Computed properties of Co2AlBi (P21)

The starting structure is that of CoSi (P2_13), with Si replaced by equal parts of Al and Bi in one ordered arrangement.

The geometry is from PBE (VASP, 450 eV cutoff) under symmetry constraints.

Computing times, on virtual CPUs of a shared server
Method | k-points | One run
PBE (VASP) | 8×8×8 | 7.7 min on 2 CPUs
One run is the wall time to compute the 8-atom cell from scratch, at fixed geometry with those k-points, plus any analysis of its bands, orbitals and charges, which differs between methods.

The density of states is a broadened average over interpolated bands, and can be 20% or more from the value at the Fermi level itself. The orbitals' densities at the program's own Fermi level add up to more than the PBE density of states. Two such values in three are over 10% too low, and some by half. The properties listed below are for a state with no moment on Co.

data_Co2AlBi
_symmetry_space_group_name_H-M 'P21'
_symmetry_Int_Tables_number 4
_cell_length_a 4.902
_cell_length_b 4.964
_cell_length_c 4.987
_cell_angle_alpha 90
_cell_angle_beta 90.85
_cell_angle_gamma 90
loop_
_atom_site_label
_atom_site_fract_x
_atom_site_fract_y
_atom_site_fract_z
Al1 0.1505 0.1596 0.5768
Co1 0.1379 0.3588 0.1371
Co2 0.6509 0.1374 0.3987
Bi1 0.3263 0.8441 0.1015

Property | PBE
Formation energy (eV/atom) | 0.138
Volume per atom (Å³) | 15.17
Density of states at E_F (states/eV per atom) | 0.59

It has no band gap in PBE, and the states at the Fermi level are mainly Co d. The machine-learned potential SevenNet-l3i5 has no result, as it relaxes the parent to another structure.

In PBE it is unstable against its elements.